Crystal record: In2Ga2PAsSb2 (Amm2)

This crystal was built from Al4PAsSb2 (Amm2; itself made from AlP by substitution) by replacing 50% of the Al by In in an ordered pattern, then replacing Al by Ga.

How was it computed?
We optimised the atoms and lattice with plane-wave r2SCAN in VASP, keeping the symmetry. We then ran the hybrid HSE06 (VASP) on the result. For comparison we relaxed it with PBEsol (VASP).

Computing times, on virtual CPUs of a shared Intel Xeon server
Method | k-points | One run
r2SCAN (VASP) | 9×6×6 | 3.5 min on 4 CPUs
PBEsol (VASP) | 9×6×6 | 3.5 min on 2 CPUs
MS1 (VASP) | 9×6×6 | 3.6 min on 6 CPUs
HSE06 (VASP) | 5×3×3 | 10 min on 16 CPUs
One run is the wall time to compute the 8-atom cell from scratch, at fixed geometry with those k-points, plus any analysis of its bands, orbitals and charges, which differs between methods.

Spin-orbit coupling is left out of the properties listed below, though the crystal holds Sb. The formation energy's elemental references include orthorhombic P.

Where are the atoms?
The crystal is orthorhombic (Amm2). Its primitive cell in extended XYZ format, in Å:
8
Lattice="4.3009 0 0 0 4.2534 6.1089 0 -4.2534 6.1089" pbc="T T T"
In 0 0 0.12
In 0 0 6.265
Ga 2.15 -2.072 9.044
Ga 2.15 2.072 9.044
P 2.15 0 7.732
As 2.15 0 1.642
Sb 0 2.129 4.458
Sb 0 -2.129 4.458

Ga has 1 As at 2.54, 1 P at 2.45 and 2 Sb at 2.64 Å.

What does the calculation predict?
Property | r2SCAN | HSE06 | PBEsol
Band gap (eV) | 0.00 | 0.22 | 0.00
Formation energy (eV/atom) | −0.266 | n/a | −0.128
Volume per atom (Å³) | 27.94 | n/a | 27.61

It has no band gap in r2SCAN. Local-orbital vdW-DF in the program SIESTA disagrees on the volume per atom, giving 31.04 Å³.

What is known of its stability?
At 0 K, the machine-learned potential MACE-MPA-0 finds no imaginary vibration in a supercell of 16 atoms.